Relaxed structures: Y2Si2O7

Biaxial strain was applied to Y2Si2O7 in the (100) plane. Positive strain is tensile. The atoms and the rest of the lattice relaxed, so that the only stress is the imposed one.

Y2Si2O7 (C2/m), -0.75% biaxial strain in the (100) plane, relaxed in PBEsol (VASP):
{"group": "C2/m", "cell": {"a": 6.888, "b": 8.898, "c": 4.704, "beta": 101.39}, "sites": [["O", "2c", 0, 0, 0.5], ["O", "4i", 0.1179, 0.5, 0.2821], ["O", "8j", 0.2377, 0.1513, 0.2223], ["Si", "4i", 0.22, 0, 0.4144], ["Y", "4g", 0, 0.305, 0]]}

Y2Si2O7 (C2/m), +0.75% biaxial strain in the (100) plane, relaxed in PBEsol (VASP):
{"group": "C2/m", "cell": {"a": 6.819, "b": 9.033, "c": 4.776, "beta": 102.19}, "sites": [["O", "2c", 0, 0, 0.5], ["O", "4i", 0.1161, 0.5, 0.2862], ["O", "8j", 0.2352, 0.1495, 0.2192], ["Si", "4i", 0.2193, 0, 0.4101], ["Y", "4g", 0, 0.3079, 0]]}

Y2Si2O7 (C2/m), +1.5% biaxial strain in the (100) plane, relaxed in PBEsol (VASP):
{"group": "C2/m", "cell": {"a": 6.785, "b": 9.1, "c": 4.811, "beta": 102.57}, "sites": [["O", "2c", 0, 0, 0.5], ["O", "4i", 0.1152, 0.5, 0.288], ["O", "8j", 0.2339, 0.1487, 0.2178], ["Si", "4i", 0.219, 0, 0.4081], ["Y", "4g", 0, 0.3093, 0]]}

Y2Si2O7 (C2/m), +1.5% biaxial strain in the (100) plane, other dimensions held, relaxed in PBEsol (VASP):
{"group": "C2/m", "cell": {"a": 6.858, "b": 9.1, "c": 4.811, "beta": 101.96}, "sites": [["O", "2c", 0, 0, 0.5], ["O", "4i", 0.1176, 0.5, 0.288], ["O", "8j", 0.234, 0.1487, 0.2182], ["Si", "4i", 0.2185, 0, 0.4095], ["Y", "4g", 0, 0.3089, 0]]}
